Relaxed structures: SnGeTe2

The Ge and Sn atoms of SnGeTe2 were arranged in different patterns on the sites that they share. All patterns used one cell of 16 atoms with 8 of these sites, and the atoms and the lattice relaxed.

SnGeTe2 (P4/mmm), relaxed in PBEsol:
{"group": "P4/mmm", "cell": {"a": 4.321, "c": 6.113}, "sites": [["Ge", "1a", 0, 0, 0], ["Sn", "1d", 0.5, 0.5, 0.5], ["Te", "1b", 0, 0, 0.5], ["Te", "1c", 0.5, 0.5, 0]]}

SnGeTe2 (Imma), unstable to distortion according to a learned potential, relaxed in PBEsol:
{"group": "Imma", "cell": {"a": 8.628, "b": 12.21, "c": 8.642}, "sites": [["Ge", "4a", 0, 0, 0], ["Ge", "4c", 0.25, 0.25, 0.25], ["Sn", "4b", 0, 0, 0.5], ["Sn", "4d", 0.25, 0.25, 0.75], ["Te", "4e", 0, 0.25, 0.0123], ["Te", "4e", 0, 0.25, 0.4874], ["Te", "8g", 0.25, 0.0062, 0.25]]}

SnGeTe2 (Fd-3m), unstable to distortion according to a learned potential, relaxed in PBEsol:
{"group": "Fd-3m", "origin": 2, "cell": {"a": 12.201}, "sites": [["Ge", "16c", 0, 0, 0], ["Sn", "16d", 0, 0, 0.5], ["Te", "32e", 0.0062, 0.0062, 0.2438]]}
